Cubic PtCdSi from first principles

The starting structure is that of AuAl2 (Fm-3m), with Au replaced by Pt and Al replaced by equal parts of Cd and Si in one ordered arrangement.

Structure relaxed by r2SCAN in the program VASP. Relaxed separately: PBEsol (VASP) and the machine-learned potential SevenNet-l3i5.

Computing times, on virtual CPUs of a shared AMD EPYC server
Method | k-points | One run
r2SCAN (VASP) | 10×10×10 | not given
r2SCAN (GPAW) | 10×10×10 | 1.9 min on 2 CPUs
PBEsol (VASP) | 10×10×10 | not given
SCAN (GPAW) | 10×10×10 | 3.2 min on 2 CPUs
SevenNet-l3i5 | n/a | under 1 s on 1 CPU
One run is the wall time to compute the 3-atom cell from scratch, at fixed geometry with those k-points, plus any analysis of its bands, orbitals and charges, which differs between methods.

A machine-learned potential finds that this structure, once disturbed, distorts and gains at least 129 meV per atom. The Fermi velocity is from interpolated bands, which at times puts it 10 to 20% too low. The density of states is a broadened average over interpolated bands, and can be 20% or more from the value at the Fermi level itself.

data_PtCdSi
_symmetry_space_group_name_H-M 'F-43m'
_symmetry_Int_Tables_number 216
_cell_length_a 6.095
_cell_length_b 6.095
_cell_length_c 6.095
_cell_angle_alpha 90
_cell_angle_beta 90
_cell_angle_gamma 90
loop_
_atom_site_label
_atom_site_fract_x
_atom_site_fract_y
_atom_site_fract_z
Si1 0.25 0.25 0.25
Cd1 0.25 0.25 0.75
Pt1 0 0 0

At 0 K, PBEsol finds no imaginary vibration at the zone centre, though SevenNet-l3i5 finds it unstable against strain.

Formation energy (eV/atom): r2SCAN gives −0.201, PBEsol gives −0.194, SevenNet-l3i5 gives −0.166
Volume per atom (Å³): r2SCAN gives 18.87, PBEsol gives 18.55, SevenNet-l3i5 gives 19.46
Density of states at E_F (states/eV per atom): r2SCAN gives 0.40, PBEsol gives 0.42
Highest phonon at Γ (cm⁻¹): PBEsol gives 191, SevenNet-l3i5 gives 170
Mean Fermi velocity (10⁵ m/s): r2SCAN gives 10.2, PBEsol gives 9.7

It has no band gap in r2SCAN.